Trigonal LaCaPS from first principles

This crystal was built from LaZnPS (R-3m) by replacing Zn by Ca.

Method
Structure relaxed by PBEsol in the program VASP. Also run on that structure: the hybrid HSE06 (VASP). Relaxed separately: the machine-learned potential PET-MAD-S 1.6 and r2SCAN (VASP).

Computing times, on virtual CPUs of a shared Intel Xeon server
Method | k-points | One run
PBEsol (VASP) | 6×6×6 | 2.8 min on 1 CPU
r2SCAN (VASP) | 6×6×6 | 3.1 min on 6 CPUs
B3PW91 (VASP) | 4×4×4 | 5.4 min on 16 CPUs
HSE06 (VASP) | 4×4×4 | 6 min on 16 CPUs
PET-MAD-S 1.6 | n/a | under 1 s on 1 CPU
One run is the wall time to compute the 8-atom cell from scratch, at fixed geometry with those k-points, plus any analysis of its bands, orbitals and charges, which differs between methods.

The formation energy's elemental references include orthorhombic P and the S8 molecule.

Structure
The crystal is trigonal (R-3m). Its primitive cell in fractional coordinates:
a, b, c = 4.733, 4.733, 11.174 Å; α, β, γ = 90°, 102.23°, 120°
P 0.779 0.3895 0.1685
P 0.221 0.6105 0.8315
S 0.4019 0.2009 0.6028
S 0.5981 0.7991 0.3972
Ca 0.5973 0.2987 0.896
Ca 0.4027 0.7013 0.104
La 0.2261 0.113 0.3391
La 0.7739 0.887 0.6609

Stability
At 0 K, PBEsol finds no imaginary vibration at the zone centre.

Properties
Band gap (eV): PBEsol gives 1.74, HSE06 gives 2.50, r2SCAN gives 2.02
Formation energy (eV/atom): PBEsol gives −1.613, PET-MAD-S 1.6 gives −1.867, r2SCAN gives −1.857
Volume per atom (Å³): PBEsol gives 26.28, PET-MAD-S 1.6 gives 27.40, r2SCAN gives 27.34
Bulk modulus (GPa): PBEsol gives 59, PET-MAD-S 1.6 gives 51
Harmonic-mean electron mass (m_e): PBEsol gives 1.687
Harmonic-mean hole mass (m_e): PBEsol gives 1.03
Shear modulus (GPa): PBEsol gives 18, PET-MAD-S 1.6 gives 15

In PBEsol the gap is indirect; the valence edge is mainly P p and S p; the conduction edge is mainly La d.